Orthorhombic Zr4CN3 from first principles

Zr4CN3 was modelled from Ti4CN3 (Pmmm; itself made from TiN by substitution) by replacing Ti by Zr.

The DFT code relaxed the cell in PBE, with the DFT code's soft PAW datasets, plane waves to 420 eV, Gaussian smearing of 0.1 eV. A copy was also relaxed with the machine-learned potential PET-OMat-S and r2SCAN.

Computing times, on virtual CPUs of a shared Intel Xeon (Granite Rapids) server
Method | k-points | One run
PBE | 13×9×6 | 73 s on 1 CPU
r2SCAN | 13×9×6 | 2.2 min on 1 CPU
PET-OMat-S | n/a | under 1 s on 1 CPU
One run is the wall time to compute the 8-atom cell from scratch, at fixed geometry with those k-points, plus any analysis of its bands, orbitals and charges, which differs between methods.

The density of states is a broadened average over interpolated bands, and can be 20% or more from the value at the Fermi level itself. The formation energy's elemental references include diamond-cubic C.

Orthorhombic, Pmmm (No. 47), with a = 3.273 Å, b = 4.617 Å, c = 6.546 Å
C 1e (0, 1/2, 0)
N 1g (0, 1/2, 1/2), 2s (1/2, 0, 0.254)
Zr 1a (0, 0, 0), 1c (0, 0, 1/2), 2t (1/2, 1/2, 0.247)

Property | PBE | PET-OMat-S | r2SCAN
Formation energy (eV/atom) | −1.561 | −1.625 | −1.760
Volume per atom (Å³) | 12.36 | 12.37 | 12.31
Bulk modulus (GPa) | 243 | 233 | n/a
Density of states at E_F (states/eV per atom) | 0.31 | n/a | 0.30
Shear modulus (GPa) | 157 | 144 | n/a
Highest phonon at Γ (cm⁻¹) | 564 | 565 | n/a

It has no band gap in PBE, and the states at the Fermi level are mainly Zr d.

At 0 K, PBE finds no imaginary vibration at the zone centre.